Relaxed structures: SrO

Films of SrO with (001) faces were cut to different thicknesses. Each has the bulk's composition, and bare surfaces. The in-plane lattice was held at the bulk's, and all atoms relaxed.

SrO (Fm-3m), relaxed in PBE (GPAW):
{"group": "Fm-3m", "cell": {"a": 5.204}, "sites": [["O", "4a", 0, 0, 0], ["Sr", "4b", 0, 0, 0.5]]}

The (001) surface of SrO (Fm-3m), 7.8 Å film, relaxed in PBE (GPAW):
6
Lattice="3.6797 0 0 0 3.6797 0 0 0 18.2052" pbc="T T F"
Sr 0 0 6.535
O 1.84 1.84 6.581
O 0 0 9.103
Sr 1.84 1.84 9.103
O 1.84 1.84 11.625
Sr 0 0 11.67

The (001) surface of SrO (Fm-3m), 10.4 Å film, relaxed in PBE (GPAW):
8
Lattice="3.6797 0 0 0 3.6797 0 0 0 20.8078" pbc="T T F"
Sr 0 0 6.534
O 1.84 1.84 6.595
O 0 0 9.066
Sr 1.84 1.84 9.1
Sr 0 0 11.708
O 1.84 1.84 11.742
O 0 0 14.213
Sr 1.84 1.84 14.274

The (001) surface of SrO (Fm-3m), 13.0 Å film, relaxed in PBE (GPAW):
10
Lattice="3.6797 0 0 0 3.6797 0 0 0 23.4104" pbc="T T F"
Sr 0 0 6.534
O 1.84 1.84 6.59
O 0 0 9.077
Sr 1.84 1.84 9.099
Sr 0 0 11.705
O 1.84 1.84 11.705
O 0 0 14.333
Sr 1.84 1.84 14.311
O 1.84 1.84 16.82
Sr 0 0 16.877

The (001) surface of SrO (Fm-3m), 15.6 Å film, relaxed in PBE (GPAW):
12
Lattice="3.6797 0 0 0 3.6797 0 0 0 26.013" pbc="T T F"
Sr 0 0 6.533
O 1.84 1.84 6.591
O 0 0 9.073
Sr 1.84 1.84 9.099
Sr 0 0 11.705
O 1.84 1.84 11.716
O 0 0 14.297
Sr 1.84 1.84 14.308
Sr 0 0 16.914
O 1.84 1.84 16.94
O 0 0 19.422
Sr 1.84 1.84 19.48
